Computed properties of In2Ga3NAs4 (R3m)

This crystal was built from In2Ga3PAs4 (R3m; itself made from GaAs by substitution) by replacing P by N.

Structure relaxed by PBEsol in the program VASP. Relaxed separately: the machine-learned potential PET-MAD-S 1.6.

Computing times, on virtual CPUs of a shared server
Method | k-points | One run
PBEsol (VASP) | 7×7×7 | 4.5 min on 2 CPUs
PET-MAD-S 1.6 | n/a | under 1 s on 1 CPU
One run is the wall time to compute the 10-atom cell from scratch, at fixed geometry with those k-points, plus any analysis of its bands, orbitals and charges, which differs between methods.

Formation energy (eV/atom): PBEsol gives −0.157, PET-MAD-S 1.6 gives −0.289
Volume per atom (Å³): PBEsol gives 22.18, PET-MAD-S 1.6 gives 22.29
Bulk modulus (GPa): PET-MAD-S 1.6 gives 69

It has no band gap in PBEsol. The tight-binding model GFN1-xTB has no result, as it failed a test of convergence.

At 0 K, PET-MAD-S 1.6 finds no imaginary vibration in a supercell of 40 atoms.

data_In2Ga3NAs4
_symmetry_space_group_name_H-M 'R3m'
_symmetry_Int_Tables_number 160
_cell_length_a 3.966
_cell_length_b 3.966
_cell_length_c 48.86
_cell_angle_alpha 90
_cell_angle_beta 90
_cell_angle_gamma 120
loop_
_atom_site_label
_atom_site_fract_x
_atom_site_fract_y
_atom_site_fract_z
N1 0 0 0.2484
Ga1 0 0 0.9974
Ga2 0 0 0.398
Ga3 0 0 0.2087
As1 0 0 0.0477
As2 0 0 0.4479
As3 0 0 0.8575
As4 0 0 0.6471
In1 0 0 0.8042
In2 0 0 0.5929